Orthorhombic NbTiS4 from first principles

NbTiS4 was built from NbWO4 (Pmn21; itself made from NbO2 by substitution) by replacing W by Ti, then replacing O by S.

r2SCAN: meta-GGA DFT (VASP), gave the structure
PBEsol: plane-wave DFT (VASP), relaxed for itself
MACE-MPA-0: machine-learned potential, relaxed for itself

Computing times, on virtual CPUs of a shared server
Method | k-points | One run
r2SCAN (VASP) | 9×3×6 | not given
r2SCAN (GPAW) | 9×3×6 | 7.1 min on 8 CPUs
PBEsol (VASP) | 9×3×6 | not given
LAK (VASP) | 9×3×6 | not given
MACE-MPA-0 | n/a | under 1 s on 1 CPU
One run is the wall time to compute the 12-atom cell from scratch, at fixed geometry with those k-points, plus any analysis of its bands, orbitals and charges, which differs between methods.

The density of states is a broadened average over interpolated bands, and can be 20% or more from the value at the Fermi level itself. The formation energy's elemental references include the S8 molecule.

The crystal is orthorhombic, Pmn21 (No. 31), with a = 3.392 Å, b = 11.187 Å, c = 6.155 Å. Its sites are S 2a (0, 0.2505, 0.329), 2a (0, 0.7438, 0.339), 2a (0, 0.0037, 0.675), 2a (0, 0.5019, 0.657); Nb 2a (0, 0.8706, 0.004); Ti 2a (0, 0.3799, 0.996).

Property | Method and value
Formation energy (eV/atom) | r2SCAN gives −1.237, PBEsol gives −1.108, MACE-MPA-0 gives −1.026
Volume per atom (Å³) | r2SCAN gives 19.46, PBEsol gives 18.49, MACE-MPA-0 gives 20.07
Bulk modulus (GPa) | MACE-MPA-0 gives 72
Density of states within 0.4 eV of E_F (states/eV per atom) | r2SCAN gives 0.43, PBEsol gives 0.44

It has no band gap in r2SCAN, and the states at the Fermi level are mainly Nb d and Ti d.

A sample of this composition has been made, with a cell that fits P-3m1 (Hotje et al., 2005).

At 0 K, MACE-MPA-0 finds no imaginary vibration in a supercell of 24 atoms.